PbCdGeSe4 (I-4)

PbCdGeSe4 was derived from PbCdGeTe4 (I-4; itself made from CdAl2Te4 by substitution) by replacing Te by Se.

How was it computed?
PBEsol: plane-wave DFT (VASP), gave the structure
PBE0@PBE: hybrid DFT (GPAW), at the PBEsol geometry
PET-MAD-S 1.6: machine-learned potential, relaxed for itself
GLLB-SC: DFT with a model potential (GPAW), at the PBEsol geometry

Computing times, on virtual CPUs of a shared server
Method | k-points | One run
PBEsol (VASP) | 5×5×5 | not given
GLLB-SC (GPAW) | 5×5×5 | 2.1 min on 2 CPUs
PBE0@PBE (GPAW) | 3×3×3 | 2.7 min on 2 CPUs
PET-MAD-S 1.6 | n/a | under 1 s on 1 CPU
One run is the wall time to compute the 7-atom cell from scratch, at fixed geometry with those k-points, plus any analysis of its bands, orbitals and charges, which differs between methods.

A machine-learned potential finds that this structure, once disturbed, distorts and gains at least 14 meV per atom. The PBE0@PBE k-mesh misses a band edge, which was reached by a step of 0.44 eV along the PBEsol bands. Spin-orbit coupling is left out of the properties listed below, though the crystal holds Pb. In PBEsol, the valence edge lies off the points of symmetry and was only roughly located, which at times puts the hole mass 10% or more off.

Where are the atoms?
Tetragonal, I-4 (No. 82), with a = 6.770 Å, c = 9.254 Å
Ge 2d (1/2, 0, 1/4)
Cd 2a (0, 0, 0)
Se 8g (0.291, 0.250, 0.345)
Pb 2b (0, 0, 1/2)

Cd has 4 Se at 2.63 Å; Ge has 4 Se at 2.37 Å; Pb has 4 Se at 2.97 Å.

What does the calculation predict?
Property | Method and value
Band gap (eV) | PBEsol gives 1.27, PBE0@PBE gives 2.69, GLLB-SC gives 2.26
Formation energy (eV/atom) | PBEsol gives −0.326, PET-MAD-S 1.6 gives −0.473
Volume per atom (Å³) | PBEsol gives 30.30, PET-MAD-S 1.6 gives 31.97
Harmonic-mean electron mass (m_e) | PBEsol gives 0.692, GLLB-SC gives 0.792
Harmonic-mean hole mass (m_e) | PBEsol gives 0.67, GLLB-SC gives 0.74

In PBEsol the gap is indirect; the valence edge is mainly Se p; the conduction edge is mainly Se p and Ge s.

What is known of its stability?
At 0 K, PET-MAD-S 1.6 finds almost no stiffness against one strain.